Relaxed structures: Cd5ZnS2Se4

In Cd5ZnS2Se4, every Zn atom was replaced by Mg, Sn or Hg. Each began in the structure of Cd5ZnS2Se4, and the atoms and the lattice relaxed within its symmetry.

Cd5ZnS2Se4 (P3m1), relaxed in PBE+D3 (SIESTA):
{"group": "P3m1", "cell": {"a": 4.193, "c": 20.583}, "sites": [["Cd", "1a", 0, 0, 0.329], ["Cd", "1a", 0, 0, 0.6651], ["Cd", "1c", "2/3", "1/3", 0.1683], ["Cd", "1c", "2/3", "1/3", 0.4896], ["Cd", "1c", "2/3", "1/3", 0.8401], ["S", "1a", 0, 0, 0.206], ["S", "1c", "2/3", "1/3", 0.3671], ["Se", "1a", 0, 0, 0.5374], ["Se", "1a", 0, 0, 0.8872], ["Se", "1c", "2/3", "1/3", 0.0395], ["Se", "1c", "2/3", "1/3", 0.7124], ["Zn", "1a", 0, 0, 0.0065]]}

Cd5MgS2Se4 (P3m1), relaxed in PBE+D3 (SIESTA):
{"group": "P3m1", "cell": {"a": 4.234, "c": 20.685}, "sites": [["Cd", "1a", 0, 0, 0.3321], ["Cd", "1a", 0, 0, 0.6634], ["Cd", "1c", "2/3", "1/3", 0.1728], ["Cd", "1c", "2/3", "1/3", 0.4904], ["Cd", "1c", "2/3", "1/3", 0.8359], ["Mg", "1a", 0, 0, 0.0057], ["S", "1a", 0, 0, 0.2095], ["S", "1c", "2/3", "1/3", 0.3682], ["Se", "1a", 0, 0, 0.536], ["Se", "1a", 0, 0, 0.8813], ["Se", "1c", "2/3", "1/3", 0.0444], ["Se", "1c", "2/3", "1/3", 0.7085]]}

Cd5SnS2Se4 (P3m1), unstable to distortion according to a learned potential, relaxed in PBE+D3 (SIESTA):
{"group": "P3m1", "cell": {"a": 4.257, "c": 21.774}, "sites": [["Cd", "1a", 0, 0, 0.3417], ["Cd", "1a", 0, 0, 0.654], ["Cd", "1c", "2/3", "1/3", 0.1925], ["Cd", "1c", "2/3", "1/3", 0.4906], ["Cd", "1c", "2/3", "1/3", 0.8164], ["S", "1a", 0, 0, 0.2241], ["S", "1c", "2/3", "1/3", 0.3735], ["Se", "1a", 0, 0, 0.5318], ["Se", "1a", 0, 0, 0.8597], ["Se", "1c", "2/3", "1/3", 0.0686], ["Se", "1c", "2/3", "1/3", 0.6945], ["Sn", "1a", 0, 0, 0.001]]}

Cd5HgS2Se4 (P3m1), relaxed in PBEsol (VASP):
{"group": "P3m1", "cell": {"a": 4.255, "c": 20.822}, "sites": [["Cd", "1a", 0, 0, 0.3339], ["Cd", "1a", 0, 0, 0.6617], ["Cd", "1c", "2/3", "1/3", 0.1771], ["Cd", "1c", "2/3", "1/3", 0.4908], ["Cd", "1c", "2/3", "1/3", 0.8326], ["Hg", "1a", 0, 0, 0.0038], ["S", "1a", 0, 0, 0.2121], ["S", "1c", "2/3", "1/3", 0.3693], ["Se", "1a", 0, 0, 0.535], ["Se", "1a", 0, 0, 0.8765], ["Se", "1c", "2/3", "1/3", 0.0498], ["Se", "1c", "2/3", "1/3", 0.7058]]}

Cd5HgS2Se4 (P3m1), relaxed in PBE+D3 (SIESTA):
{"group": "P3m1", "cell": {"a": 4.258, "c": 20.751}, "sites": [["Cd", "1a", 0, 0, 0.3334], ["Cd", "1a", 0, 0, 0.662], ["Cd", "1c", "2/3", "1/3", 0.1771], ["Cd", "1c", "2/3", "1/3", 0.4904], ["Cd", "1c", "2/3", "1/3", 0.8329], ["Hg", "1a", 0, 0, 0.0053], ["S", "1a", 0, 0, 0.2111], ["S", "1c", "2/3", "1/3", 0.3685], ["Se", "1a", 0, 0, 0.5348], ["Se", "1a", 0, 0, 0.8775], ["Se", "1c", "2/3", "1/3", 0.0493], ["Se", "1c", "2/3", "1/3", 0.7059]]}

Cd5SnS2Se4 (P3m1), held on the lattice of Cd5ZnS2Se4, relaxed in PBEsol (VASP):
{"group": "P3m1", "cell": {"a": 4.186, "c": 20.628}, "sites": [["Cd", "1a", 0, 0, 0.3419], ["Cd", "1a", 0, 0, 0.6556], ["Cd", "1c", "2/3", "1/3", 0.1934], ["Cd", "1c", "2/3", "1/3", 0.4909], ["Cd", "1c", "2/3", "1/3", 0.8193], ["S", "1a", 0, 0, 0.2209], ["S", "1c", "2/3", "1/3", 0.3705], ["Se", "1a", 0, 0, 0.5306], ["Se", "1a", 0, 0, 0.8611], ["Se", "1c", "2/3", "1/3", 0.0674], ["Se", "1c", "2/3", "1/3", 0.6946], ["Sn", "1a", 0, 0, 0.0019]]}

Cd5SnS2Se4 (P3m1), held on the lattice of Cd5ZnS2Se4, relaxed in PBE+D3 (SIESTA):
{"group": "P3m1", "cell": {"a": 4.192, "c": 20.579}, "sites": [["Cd", "1a", 0, 0, 0.3428], ["Cd", "1a", 0, 0, 0.656], ["Cd", "1c", "2/3", "1/3", 0.194], ["Cd", "1c", "2/3", "1/3", 0.4916], ["Cd", "1c", "2/3", "1/3", 0.8187], ["S", "1a", 0, 0, 0.2216], ["S", "1c", "2/3", "1/3", 0.371], ["Se", "1a", 0, 0, 0.5308], ["Se", "1a", 0, 0, 0.8597], ["Se", "1c", "2/3", "1/3", 0.0677], ["Se", "1c", "2/3", "1/3", 0.6938], ["Sn", "1a", 0, 0, 0.0005]]}
